Relaxed structures from a DFT study of P on Se's site in WSe2 (P63/mmc)

They can include metastable forms and reference structures, such as a clean host or a free molecule. Learned potentials proposed many of the starting structures, and made any amorphous part.

A periodic cell (PSe35W18, charge -1), relaxed in r2SCAN+rVV10:
54
Lattice="9.9001 0 0 4.95 8.5737 0 0 0 13.1509" pbc="T T T"
Se 1.652 0.953 1.63
Se 4.954 0.953 1.63
Se 8.255 0.953 1.63
Se 3.302 3.809 1.63
Se 6.605 3.809 1.63
Se 9.904 3.809 1.63
Se 4.953 6.669 1.63
Se 8.253 6.667 1.63
Se 11.555 6.667 1.63
W 3.296 1.897 3.292
W 6.599 1.897 3.292
W 9.897 1.898 3.294
W 4.947 4.756 3.289
W 8.249 4.755 3.292
W 11.546 4.756 3.292
W 6.597 7.616 3.291
W 9.898 7.614 3.29
W 13.197 7.616 3.292
Se 1.651 0.952 4.958
Se 4.954 0.95 4.953
Se 8.257 0.953 4.96
Se 3.304 3.809 4.952
Se 6.604 3.809 4.952
Se 9.904 3.805 4.958
Se 4.954 6.667 4.952
Se 8.254 6.667 4.952
Se 11.554 6.668 4.953
Se 3.278 1.898 8.193
Se 6.618 1.899 8.191
Se 8.26 4.741 8.199
Se 11.537 4.742 8.194
Se 4.947 4.758 8.184
Se 6.589 7.636 8.199
Se 9.898 7.617 8.193
Se 13.208 7.635 8.192
P 9.898 1.9 8.278
W 4.957 0.955 9.849
W 3.31 3.814 9.847
W 6.597 3.814 9.848
W 4.953 6.66 9.849
W 8.255 6.67 9.85
W 11.557 6.671 9.849
W 1.621 0.975 9.855
W 8.29 0.974 9.852
W 9.906 3.773 9.856
Se 3.3 1.903 11.504
Se 6.599 1.904 11.505
Se 4.946 4.756 11.512
Se 8.244 4.753 11.504
Se 11.553 4.757 11.503
Se 6.592 7.614 11.504
Se 9.9 7.616 11.504
Se 13.203 7.615 11.505
Se 9.898 1.9 11.552

A periodic cell (PSe35W18, charge +1), relaxed in r2SCAN+rVV10:
54
Lattice="9.9001 0 0 4.95 8.5737 0 0 0 13.1509" pbc="T T T"
Se 1.654 0.95 1.687
Se 4.953 0.953 1.692
Se 8.25 0.951 1.687
Se 3.301 3.809 1.693
Se 6.602 3.808 1.692
Se 9.902 3.812 1.686
Se 4.952 6.667 1.692
Se 8.252 6.668 1.692
Se 11.552 6.668 1.692
W 9.897 1.902 3.348
W 3.294 1.899 3.358
W 6.6 1.899 3.357
W 4.946 4.757 3.357
W 8.249 4.756 3.356
W 11.543 4.758 3.358
W 6.596 7.62 3.357
W 9.896 7.618 3.356
W 13.196 7.62 3.357
Se 1.641 0.961 5.012
Se 4.952 0.957 5.009
Se 8.264 0.962 5.013
Se 3.3 3.812 5.008
Se 6.604 3.811 5.008
Se 9.901 3.801 5.013
Se 4.951 6.673 5.008
Se 8.251 6.671 5.008
Se 11.552 6.671 5.009
Se 3.288 1.901 8.142
Se 6.605 1.902 8.139
Se 4.949 4.759 8.129
Se 8.25 4.752 8.145
Se 11.544 4.75 8.143
Se 6.593 7.622 8.143
Se 9.898 7.617 8.143
Se 13.202 7.622 8.139
P 9.9 1.904 8.307
W 1.632 0.964 9.787
W 4.955 0.965 9.791
W 8.283 0.971 9.78
W 3.314 3.817 9.785
W 6.594 3.815 9.787
W 9.902 3.793 9.789
W 4.952 6.661 9.787
W 8.255 6.672 9.792
W 11.562 6.669 9.791
Se 3.3 1.91 11.448
Se 6.6 1.911 11.448
Se 11.557 4.76 11.449
Se 9.899 7.62 11.448
Se 13.207 7.617 11.448
Se 9.9 1.905 11.491
Se 4.948 4.761 11.457
Se 8.239 4.76 11.451
Se 6.592 7.614 11.451

A periodic cell (PSe35W18, atomic moments summing to 0.9 μB), relaxed in r2SCAN+rVV10:
54
Lattice="9.9001 0 0 4.95 8.5737 0 0 0 13.1509" pbc="T T T"
Se 1.657 0.948 1.651
Se 4.957 0.949 1.653
Se 8.255 0.948 1.651
Se 3.305 3.805 1.654
Se 6.607 3.805 1.653
Se 9.907 3.808 1.651
Se 4.956 6.664 1.654
Se 8.256 6.664 1.654
Se 11.557 6.664 1.654
W 3.298 1.894 3.316
W 6.602 1.894 3.316
W 9.899 1.896 3.31
W 4.949 4.752 3.315
W 8.251 4.752 3.315
W 11.547 4.753 3.316
W 6.599 7.613 3.315
W 9.899 7.612 3.314
W 13.199 7.613 3.316
Se 4.956 0.95 4.972
Se 1.649 0.954 4.976
Se 8.264 0.954 4.977
Se 3.305 3.807 4.972
Se 6.607 3.806 4.972
Se 9.906 3.8 4.976
Se 4.956 6.667 4.971
Se 8.256 6.665 4.971
Se 11.556 6.666 4.972
Se 3.275 1.891 8.177
Se 6.601 1.892 8.174
Se 4.939 4.75 8.165
Se 8.244 4.739 8.181
Se 11.532 4.737 8.179
Se 6.583 7.616 8.18
Se 9.889 7.607 8.178
Se 13.195 7.616 8.174
P 9.89 1.893 8.317
W 1.623 0.957 9.832
W 4.949 0.951 9.83
W 8.277 0.963 9.824
W 3.305 3.807 9.825
W 6.587 3.806 9.827
W 9.895 3.778 9.834
W 4.944 6.651 9.827
W 8.247 6.662 9.832
W 11.552 6.661 9.83
Se 3.292 1.897 11.484
Se 6.591 1.899 11.484
Se 9.891 1.892 11.529
Se 4.938 4.749 11.492
Se 8.231 4.747 11.487
Se 11.547 4.748 11.484
Se 6.583 7.603 11.486
Se 9.891 7.608 11.485
Se 13.197 7.607 11.484

A periodic cell (PSe75W38, charge +1), relaxed in r2SCAN+rVV10:
114
Lattice="-11.5501 -8.5737 0 -13.2001 5.7158 0 -6.6001 0 -13.1509" pbc="T T T"
Se -16.501 -7.619 -11.567
Se -24.748 -4.76 -11.571
Se -21.446 -4.762 -11.566
Se -18.151 -4.762 -11.566
Se -14.853 -4.763 -11.568
Se -26.402 -1.904 -11.57
Se -23.099 -1.905 -11.572
Se -19.8 -1.906 -11.568
Se -16.502 -1.905 -11.569
Se -13.2 -1.903 -11.573
Se -9.898 -1.9 -11.571
Se -24.75 0.955 -11.573
Se -21.449 0.956 -11.572
Se -18.151 0.956 -11.571
Se -14.851 0.955 -11.572
Se -11.545 0.956 -11.569
Se -8.249 0.956 -11.567
Se -19.8 3.817 -11.566
Se -16.502 3.815 -11.569
W -18.151 -6.667 -9.901
W -14.853 -6.669 -9.902
W -26.4 -3.81 -9.906
W -23.1 -3.81 -9.905
W -19.799 -3.81 -9.899
W -16.504 -3.811 -9.901
W -13.201 -3.809 -9.908
W -24.751 -0.952 -9.909
W -21.452 -0.951 -9.907
W -18.152 -0.95 -9.905
W -14.852 -0.952 -9.908
W -11.552 -0.951 -9.907
W -8.252 -0.947 -9.9
W -23.102 1.908 -9.909
W -19.802 1.908 -9.905
W -16.502 1.907 -9.907
W -13.201 1.906 -9.908
W -9.898 1.906 -9.899
W -18.151 4.768 -9.9
Se -16.505 -7.616 -8.236
Se -21.452 -4.762 -8.242
Se -18.151 -4.767 -8.236
Se -14.85 -4.761 -8.245
Se -11.552 -4.762 -8.249
Se -26.4 -1.904 -8.246
Se -23.102 -1.903 -8.247
Se -19.803 -1.902 -8.244
Se -16.501 -1.903 -8.246
Se -13.203 -1.904 -8.248
Se -9.904 -1.905 -8.246
Se -21.454 0.955 -8.248
Se -18.152 0.955 -8.246
Se -14.852 0.953 -8.248
Se -11.553 0.952 -8.245
Se -8.246 0.957 -8.235
Se -19.802 3.812 -8.243
Se -16.5 3.811 -8.245
Se -13.202 3.809 -8.246
Se -14.86 -6.665 -5.012
Se -11.553 -6.664 -5.016
Se -23.113 -3.806 -5.019
Se -19.797 -3.823 -5.011
Se -16.5 -3.822 -5.011
Se -13.189 -3.803 -5.02
Se -9.896 -3.809 -5.018
Se -21.453 -0.956 -5.016
Se -18.147 -0.966 -5.016
Se -14.845 -0.955 -5.016
Se -11.542 -0.948 -5.015
Se -8.243 -0.944 -5.01
Se -4.958 -0.947 -5.011
Se -19.799 1.892 -5.02
Se -16.501 1.9 -5.016
Se -13.201 1.908 -5.017
Se -9.891 1.907 -5.01
Se -14.86 4.768 -5.016
P -18.151 -6.67 -4.855
W -13.204 -7.615 -3.356
W -21.465 -4.756 -3.36
W -18.15 -4.795 -3.358
W -14.836 -4.756 -3.359
W -11.547 -4.759 -3.356
W -8.249 -4.766 -3.357
W -23.105 -1.905 -3.357
W -19.804 -1.911 -3.357
W -16.494 -1.911 -3.356
W -13.193 -1.902 -3.356
W -9.895 -1.907 -3.355
W -6.6 -1.922 -3.36
W -18.151 0.94 -3.358
W -14.849 0.951 -3.357
W -11.552 0.957 -3.356
W -8.229 0.965 -3.355
W -4.976 0.967 -3.359
W -16.506 3.806 -3.357
W -13.21 3.816 -3.357
Se -14.851 -6.659 -1.696
Se -11.553 -6.666 -1.694
Se -23.11 -3.809 -1.693
Se -19.812 -3.816 -1.697
Se -16.491 -3.817 -1.696
Se -13.194 -3.807 -1.691
Se -9.897 -3.813 -1.692
Se -6.599 -3.821 -1.693
Se -21.454 -0.957 -1.695
Se -18.151 -0.963 -1.695
Se -14.847 -0.954 -1.694
Se -8.243 -0.963 -1.695
Se -4.959 -0.963 -1.698
Se -11.545 -0.95 -1.693
Se -16.504 1.898 -1.696
Se -13.204 1.909 -1.694
Se -9.907 1.915 -1.695
Se -6.603 1.902 -1.651
Se -14.859 4.764 -1.695

A periodic cell (PSe75W38, atomic moments summing to 0.9 μB), relaxed in r2SCAN+rVV10:
114
Lattice="-11.5501 -8.5737 0 -13.2001 5.7158 0 -6.6001 0 -13.1509" pbc="T T T"
Se -16.499 -7.619 -11.529
Se -24.748 -4.761 -11.529
Se -21.448 -4.762 -11.527
Se -18.149 -4.761 -11.528
Se -14.85 -4.762 -11.528
Se -26.4 -1.903 -11.529
Se -23.099 -1.904 -11.53
Se -19.799 -1.905 -11.528
Se -16.5 -1.905 -11.529
Se -13.199 -1.903 -11.53
Se -9.898 -1.901 -11.529
Se -24.749 0.955 -11.53
Se -21.449 0.955 -11.53
Se -18.149 0.955 -11.53
Se -14.849 0.955 -11.529
Se -11.546 0.955 -11.528
Se -8.249 0.955 -11.529
Se -19.799 3.814 -11.527
Se -16.5 3.813 -11.529
W -18.148 -6.666 -9.862
W -14.85 -6.667 -9.861
W -26.398 -3.808 -9.863
W -23.097 -3.808 -9.862
W -19.796 -3.809 -9.86
W -16.5 -3.809 -9.861
W -13.199 -3.808 -9.864
W -24.748 -0.95 -9.864
W -14.849 -0.95 -9.864
W -21.448 -0.95 -9.864
W -18.149 -0.95 -9.863
W -11.549 -0.95 -9.863
W -8.248 -0.947 -9.86
W -23.099 1.909 -9.864
W -19.799 1.909 -9.863
W -16.498 1.908 -9.864
W -13.198 1.908 -9.864
W -9.895 1.907 -9.859
W -18.148 4.768 -9.861
Se -16.504 -7.616 -8.194
Se -21.449 -4.762 -8.198
Se -18.149 -4.768 -8.193
Se -14.85 -4.762 -8.199
Se -11.55 -4.762 -8.201
Se -26.4 -1.904 -8.2
Se -23.1 -1.904 -8.201
Se -19.8 -1.904 -8.2
Se -16.5 -1.904 -8.2
Se -13.2 -1.904 -8.201
Se -9.9 -1.903 -8.2
Se -21.45 0.955 -8.201
Se -18.15 0.955 -8.201
Se -14.849 0.954 -8.201
Se -11.549 0.954 -8.199
Se -8.243 0.958 -8.192
Se -19.8 3.813 -8.199
Se -16.5 3.812 -8.2
Se -13.199 3.811 -8.2
Se -14.873 -6.669 -4.991
Se -11.563 -6.668 -4.994
Se -23.119 -3.81 -4.995
Se -19.806 -3.828 -4.991
Se -16.513 -3.827 -4.99
Se -13.202 -3.809 -4.996
Se -9.904 -3.814 -4.995
Se -21.461 -0.961 -4.994
Se -18.158 -0.967 -4.993
Se -14.856 -0.958 -4.993
Se -11.552 -0.952 -4.993
Se -8.251 -0.948 -4.992
Se -4.968 -0.949 -4.991
Se -19.808 1.891 -4.995
Se -16.511 1.899 -4.993
Se -13.21 1.905 -4.994
Se -9.899 1.904 -4.991
Se -14.868 4.764 -4.993
P -18.161 -6.674 -4.846
W -13.214 -7.621 -3.331
W -21.472 -4.763 -3.334
W -18.161 -4.796 -3.332
W -14.85 -4.762 -3.334
W -11.557 -4.765 -3.332
W -8.259 -4.772 -3.332
W -23.115 -1.909 -3.332
W -19.814 -1.915 -3.332
W -16.506 -1.914 -3.331
W -13.205 -1.907 -3.331
W -9.907 -1.912 -3.331
W -6.61 -1.923 -3.335
W -18.16 0.938 -3.332
W -14.86 0.947 -3.331
W -11.562 0.952 -3.331
W -8.237 0.961 -3.334
W -4.986 0.96 -3.334
W -16.516 3.803 -3.332
W -13.219 3.811 -3.332
Se -14.863 -6.665 -1.671
Se -11.562 -6.669 -1.668
Se -23.117 -3.812 -1.667
Se -19.817 -3.82 -1.67
Se -16.504 -3.819 -1.67
Se -13.204 -3.81 -1.666
Se -9.905 -3.815 -1.667
Se -6.608 -3.822 -1.666
Se -21.462 -0.961 -1.668
Se -18.159 -0.965 -1.668
Se -14.856 -0.957 -1.668
Se -11.553 -0.952 -1.668
Se -8.253 -0.96 -1.671
Se -4.967 -0.961 -1.67
Se -16.512 1.898 -1.669
Se -13.211 1.906 -1.668
Se -9.91 1.908 -1.671
Se -14.867 4.763 -1.669
Se -6.611 1.9 -1.631

A periodic cell (PSe75W38, charge -1), relaxed in r2SCAN+rVV10:
114
Lattice="-11.5501 -8.5737 0 -13.2001 5.7158 0 -6.6001 0 -13.1509" pbc="T T T"
Se -16.502 -7.621 -11.524
Se -24.75 -4.764 -11.525
Se -21.449 -4.765 -11.524
Se -18.151 -4.766 -11.524
Se -14.852 -4.765 -11.524
Se -26.402 -1.906 -11.525
Se -23.101 -1.907 -11.525
Se -19.801 -1.908 -11.525
Se -16.501 -1.907 -11.525
Se -13.201 -1.906 -11.525
Se -9.9 -1.905 -11.524
Se -24.751 0.952 -11.525
Se -21.451 0.952 -11.525
Se -18.151 0.952 -11.525
Se -14.851 0.952 -11.524
Se -11.549 0.952 -11.523
Se -8.249 0.953 -11.524
Se -19.801 3.812 -11.524
Se -16.501 3.81 -11.525
W -18.15 -6.668 -9.854
W -14.852 -6.669 -9.858
W -26.4 -3.81 -9.859
W -23.099 -3.811 -9.859
W -19.798 -3.812 -9.857
W -16.502 -3.811 -9.858
W -13.201 -3.811 -9.86
W -24.75 -0.953 -9.86
W -21.449 -0.953 -9.86
W -18.15 -0.952 -9.859
W -14.85 -0.953 -9.859
W -11.55 -0.953 -9.859
W -8.25 -0.95 -9.857
W -23.1 1.906 -9.86
W -19.8 1.906 -9.86
W -16.5 1.906 -9.859
W -13.199 1.905 -9.859
W -9.897 1.904 -9.857
W -18.15 4.766 -9.858
Se -16.503 -7.62 -8.186
Se -21.449 -4.764 -8.192
Se -18.15 -4.767 -8.186
Se -14.851 -4.764 -8.193
Se -11.551 -4.764 -8.194
Se -26.401 -1.906 -8.193
Se -23.1 -1.906 -8.194
Se -19.8 -1.907 -8.193
Se -16.502 -1.907 -8.193
Se -13.201 -1.906 -8.194
Se -9.9 -1.905 -8.193
Se -21.45 0.952 -8.194
Se -18.151 0.952 -8.194
Se -14.85 0.952 -8.194
Se -11.549 0.952 -8.192
Se -8.247 0.954 -8.185
Se -19.8 3.811 -8.193
Se -16.501 3.811 -8.193
Se -13.2 3.81 -8.194
Se -14.877 -6.668 -4.96
Se -11.557 -6.665 -4.966
Se -23.102 -3.81 -4.965
Se -19.788 -3.832 -4.96
Se -16.514 -3.832 -4.959
Se -13.201 -3.809 -4.966
Se -9.895 -3.806 -4.967
Se -21.45 -0.96 -4.966
Se -18.151 -0.962 -4.964
Se -14.851 -0.957 -4.966
Se -11.543 -0.948 -4.964
Se -8.238 -0.93 -4.96
Se -4.963 -0.93 -4.96
Se -19.8 1.905 -4.966
Se -16.504 1.908 -4.966
Se -13.197 1.908 -4.966
Se -9.876 1.905 -4.959
Se -14.859 4.768 -4.964
P -18.152 -6.668 -4.865
W -13.206 -7.619 -3.3
W -21.457 -4.761 -3.298
W -18.152 -4.802 -3.291
W -14.847 -4.76 -3.299
W -11.549 -4.76 -3.303
W -8.25 -4.768 -3.303
W -23.106 -1.905 -3.302
W -19.802 -1.911 -3.3
W -16.5 -1.909 -3.3
W -13.197 -1.904 -3.302
W -9.897 -1.903 -3.3
W -6.602 -1.911 -3.299
W -18.153 0.948 -3.302
W -14.852 0.952 -3.303
W -11.549 0.955 -3.3
W -8.217 0.972 -3.293
W -4.986 0.971 -3.293
W -16.505 3.811 -3.3
W -13.205 3.813 -3.302
Se -14.854 -6.662 -1.636
Se -11.554 -6.664 -1.638
Se -23.106 -3.807 -1.636
Se -19.805 -3.815 -1.635
Se -16.496 -3.814 -1.636
Se -13.196 -3.807 -1.636
Se -9.896 -3.809 -1.638
Se -6.6 -3.816 -1.636
Se -21.453 -0.956 -1.638
Se -18.15 -0.958 -1.638
Se -14.848 -0.953 -1.638
Se -8.245 -0.953 -1.635
Se -4.956 -0.953 -1.636
Se -11.546 -0.949 -1.638
Se -16.502 1.904 -1.639
Se -13.201 1.908 -1.639
Se -9.899 1.911 -1.636
Se -6.601 1.906 -1.589
Se -14.856 4.767 -1.638

A periodic cell (PSe35W18, charge +1), relaxed in HSE06:
54
Lattice="9.9001 0 0 4.95 8.5737 0 0 0 13.1509" pbc="T T T"
Se 1.653 0.95 1.697
Se 8.249 0.95 1.697
Se 4.952 0.952 1.701
Se 3.3 3.808 1.702
Se 6.601 3.807 1.701
Se 9.901 3.812 1.696
Se 4.951 6.666 1.702
Se 8.251 6.667 1.702
Se 11.551 6.667 1.702
W 9.897 1.903 3.348
W 3.295 1.899 3.357
W 6.601 1.9 3.357
W 4.947 4.758 3.357
W 8.25 4.756 3.356
W 11.544 4.758 3.357
W 6.596 7.621 3.356
W 9.897 7.618 3.356
W 13.197 7.621 3.357
Se 1.64 0.96 5.003
Se 4.951 0.956 5
Se 8.262 0.961 5.004
Se 3.299 3.811 4.999
Se 6.603 3.811 4.999
Se 9.9 3.801 5.004
Se 4.95 6.672 4.998
Se 8.25 6.67 4.998
Se 11.551 6.671 5
Se 6.605 1.903 8.148
Se 4.95 4.76 8.139
Se 13.203 7.623 8.149
Se 3.289 1.902 8.151
Se 8.251 4.753 8.154
Se 11.545 4.751 8.153
Se 6.594 7.622 8.153
Se 9.899 7.618 8.153
P 9.901 1.904 8.316
W 1.631 0.964 9.787
W 4.955 0.964 9.791
W 8.282 0.97 9.78
W 3.313 3.817 9.785
W 6.593 3.814 9.787
W 9.901 3.792 9.789
W 4.951 6.66 9.787
W 8.254 6.672 9.792
W 11.561 6.669 9.791
Se 3.301 1.911 11.439
Se 6.601 1.912 11.439
Se 4.949 4.762 11.447
Se 8.24 4.76 11.442
Se 11.558 4.761 11.439
Se 6.593 7.615 11.441
Se 9.9 7.621 11.439
Se 13.208 7.618 11.439
Se 9.901 1.906 11.482

A periodic cell (PSe35W18, net moment 1 μB), relaxed in HSE06:
54
Lattice="9.9001 0 0 4.95 8.5737 0 0 0 13.1509" pbc="T T T"
Se 1.656 0.947 1.66
Se 4.956 0.948 1.663
Se 8.254 0.947 1.661
Se 3.304 3.805 1.664
Se 6.606 3.804 1.663
Se 9.906 3.807 1.66
Se 4.955 6.663 1.664
Se 8.255 6.663 1.663
Se 11.556 6.663 1.663
W 3.298 1.894 3.316
W 6.603 1.894 3.316
W 9.9 1.897 3.31
W 4.95 4.753 3.315
W 8.252 4.752 3.315
W 11.548 4.753 3.316
W 6.6 7.614 3.315
W 9.9 7.612 3.314
W 13.2 7.614 3.316
Se 4.955 0.949 4.963
Se 1.648 0.953 4.966
Se 8.262 0.953 4.967
Se 3.304 3.806 4.962
Se 6.606 3.806 4.962
Se 9.905 3.8 4.967
Se 4.955 6.666 4.962
Se 8.255 6.665 4.962
Se 11.555 6.665 4.963
Se 3.276 1.892 8.187
Se 6.602 1.893 8.183
Se 8.245 4.74 8.191
Se 11.533 4.738 8.188
Se 4.94 4.75 8.175
Se 6.584 7.617 8.19
Se 9.89 7.608 8.187
Se 13.196 7.617 8.184
P 9.891 1.894 8.326
W 1.622 0.957 9.832
W 4.948 0.951 9.83
W 8.276 0.962 9.824
W 3.304 3.806 9.825
W 6.586 3.805 9.827
W 9.894 3.778 9.834
W 4.944 6.651 9.827
W 8.247 6.662 9.832
W 11.551 6.661 9.83
Se 3.293 1.898 11.475
Se 6.592 1.899 11.475
Se 9.892 1.893 11.519
Se 4.939 4.749 11.483
Se 8.232 4.748 11.477
Se 11.548 4.749 11.475
Se 6.584 7.604 11.477
Se 9.892 7.609 11.475
Se 13.198 7.608 11.475

A periodic cell (PSe35W18, charge -1), relaxed in HSE06:
54
Lattice="9.9001 0 0 4.95 8.5737 0 0 0 13.1509" pbc="T T T"
Se 1.651 0.952 1.639
Se 4.953 0.952 1.639
Se 8.253 0.952 1.64
Se 3.301 3.808 1.639
Se 6.604 3.808 1.639
Se 9.903 3.808 1.64
Se 4.952 6.668 1.639
Se 8.252 6.666 1.639
Se 11.554 6.667 1.639
W 3.297 1.897 3.292
W 6.6 1.897 3.292
W 9.898 1.899 3.294
W 4.948 4.757 3.289
W 8.25 4.756 3.292
W 11.547 4.756 3.292
W 6.598 7.617 3.291
W 9.899 7.614 3.29
W 13.198 7.617 3.292
Se 4.953 0.949 4.944
Se 1.65 0.952 4.949
Se 3.303 3.808 4.942
Se 6.603 3.808 4.942
Se 9.903 3.804 4.949
Se 4.953 6.667 4.942
Se 8.253 6.667 4.942
Se 11.553 6.667 4.944
Se 8.256 0.952 4.95
Se 3.279 1.899 8.203
Se 6.619 1.9 8.2
Se 8.261 4.742 8.209
Se 11.538 4.743 8.204
Se 4.948 4.758 8.193
Se 6.59 7.636 8.209
Se 9.899 7.617 8.202
Se 13.209 7.636 8.202
P 9.899 1.901 8.288
W 4.956 0.954 9.849
W 3.31 3.813 9.847
W 6.596 3.813 9.848
W 4.953 6.66 9.849
W 8.255 6.67 9.85
W 11.556 6.671 9.849
W 1.621 0.974 9.855
W 8.289 0.973 9.852
W 9.906 3.772 9.856
Se 3.301 1.904 11.494
Se 6.6 1.905 11.495
Se 9.899 1.901 11.542
Se 4.947 4.757 11.502
Se 8.245 4.754 11.494
Se 11.554 4.758 11.494
Se 6.593 7.615 11.494
Se 9.901 7.617 11.495
Se 13.204 7.616 11.495

A periodic cell (PSe35W18, charge +1), relaxed in DD-RSH-CAM:
54
Lattice="9.9001 0 0 4.95 8.5737 0 0 0 13.1509" pbc="T T T"
Se 1.654 0.95 1.696
Se 4.952 0.952 1.701
Se 8.249 0.95 1.696
Se 3.3 3.808 1.702
Se 6.602 3.808 1.701
Se 9.902 3.812 1.696
Se 4.951 6.666 1.702
Se 8.251 6.667 1.702
Se 11.552 6.667 1.701
W 9.898 1.903 3.348
W 3.295 1.899 3.357
W 6.601 1.9 3.357
W 4.947 4.758 3.357
W 8.25 4.756 3.356
W 11.544 4.758 3.357
W 6.597 7.621 3.356
W 9.897 7.618 3.356
W 13.197 7.621 3.357
Se 1.641 0.961 5.003
Se 4.951 0.956 5
Se 8.263 0.961 5.004
Se 3.299 3.811 4.999
Se 6.603 3.811 4.999
Se 9.9 3.801 5.004
Se 4.95 6.672 4.999
Se 8.251 6.67 4.998
Se 11.551 6.671 5
Se 6.605 1.902 8.148
Se 4.949 4.76 8.138
Se 13.203 7.623 8.148
Se 3.289 1.902 8.151
Se 8.251 4.753 8.154
Se 11.544 4.751 8.153
Se 6.594 7.622 8.152
Se 9.899 7.618 8.153
P 9.901 1.904 8.316
W 1.631 0.964 9.787
W 4.954 0.964 9.791
W 8.282 0.97 9.78
W 3.313 3.817 9.785
W 6.593 3.814 9.787
W 9.901 3.792 9.789
W 4.951 6.66 9.787
W 8.254 6.672 9.792
W 11.561 6.669 9.791
Se 3.3 1.911 11.439
Se 6.601 1.912 11.439
Se 4.948 4.762 11.448
Se 8.24 4.76 11.442
Se 11.557 4.761 11.44
Se 6.592 7.615 11.442
Se 9.9 7.62 11.439
Se 13.208 7.618 11.439
Se 9.9 1.905 11.482

A periodic cell (PSe35W18, net moment 1 μB), relaxed in DD-RSH-CAM:
54
Lattice="9.9001 0 0 4.95 8.5737 0 0 0 13.1509" pbc="T T T"
Se 1.657 0.947 1.655
Se 4.956 0.949 1.657
Se 8.254 0.947 1.655
Se 3.305 3.805 1.658
Se 6.606 3.805 1.658
Se 9.906 3.808 1.655
Se 4.955 6.663 1.658
Se 8.255 6.664 1.657
Se 11.556 6.664 1.657
W 3.299 1.895 3.314
W 6.602 1.895 3.314
W 9.9 1.896 3.309
W 4.95 4.753 3.313
W 8.252 4.752 3.313
W 11.548 4.753 3.314
W 6.6 7.613 3.313
W 9.9 7.612 3.312
W 13.2 7.614 3.314
Se 4.955 0.949 4.966
Se 1.649 0.952 4.969
Se 8.262 0.953 4.97
Se 3.304 3.806 4.966
Se 6.607 3.806 4.966
Se 9.905 3.8 4.969
Se 4.955 6.666 4.965
Se 8.255 6.665 4.965
Se 11.555 6.665 4.966
Se 3.277 1.892 8.183
Se 6.6 1.893 8.18
Se 8.244 4.741 8.186
Se 11.533 4.739 8.184
Se 4.94 4.75 8.171
Se 6.584 7.616 8.185
Se 9.89 7.608 8.183
Se 13.196 7.616 8.181
P 9.891 1.894 8.329
W 1.621 0.956 9.834
W 4.947 0.951 9.832
W 8.275 0.961 9.828
W 3.303 3.806 9.826
W 6.587 3.805 9.828
W 9.893 3.778 9.835
W 4.944 6.651 9.828
W 8.247 6.662 9.832
W 11.552 6.66 9.832
Se 3.292 1.899 11.48
Se 6.591 1.9 11.48
Se 9.891 1.893 11.526
Se 4.939 4.749 11.487
Se 8.231 4.748 11.483
Se 11.548 4.749 11.48
Se 6.583 7.602 11.482
Se 9.891 7.608 11.48
Se 13.198 7.605 11.481

A periodic cell (PSe35W18, charge -1), relaxed in DD-RSH-CAM:
54
Lattice="9.9001 0 0 4.95 8.5737 0 0 0 13.1509" pbc="T T T"
Se 1.652 0.952 1.639
Se 4.953 0.952 1.639
Se 8.254 0.952 1.639
Se 3.301 3.809 1.639
Se 6.604 3.808 1.639
Se 9.903 3.808 1.639
Se 4.952 6.668 1.639
Se 8.252 6.666 1.639
Se 11.554 6.667 1.639
W 3.297 1.897 3.292
W 6.6 1.898 3.292
W 9.898 1.899 3.294
W 4.949 4.757 3.289
W 8.25 4.756 3.292
W 11.547 4.756 3.292
W 6.598 7.617 3.291
W 9.899 7.614 3.29
W 13.198 7.617 3.292
Se 4.953 0.949 4.944
Se 1.651 0.952 4.949
Se 3.303 3.808 4.943
Se 6.603 3.808 4.943
Se 9.903 3.805 4.949
Se 4.953 6.667 4.942
Se 8.253 6.667 4.943
Se 11.553 6.667 4.944
Se 8.256 0.952 4.951
Se 3.279 1.899 8.202
Se 6.619 1.9 8.2
Se 8.261 4.741 8.209
Se 11.537 4.743 8.203
Se 4.948 4.758 8.193
Se 6.589 7.636 8.208
Se 9.899 7.617 8.202
Se 13.209 7.636 8.201
P 9.899 1.901 8.287
W 4.956 0.954 9.849
W 3.309 3.813 9.847
W 6.596 3.813 9.848
W 4.952 6.66 9.849
W 8.254 6.67 9.85
W 11.556 6.67 9.849
W 1.62 0.974 9.855
W 8.289 0.973 9.852
W 9.905 3.772 9.856
Se 3.301 1.904 11.495
Se 6.6 1.905 11.495
Se 9.899 1.9 11.543
Se 4.947 4.757 11.503
Se 8.245 4.754 11.495
Se 11.553 4.758 11.494
Se 6.593 7.615 11.495
Se 9.901 7.617 11.495
Se 13.204 7.616 11.496
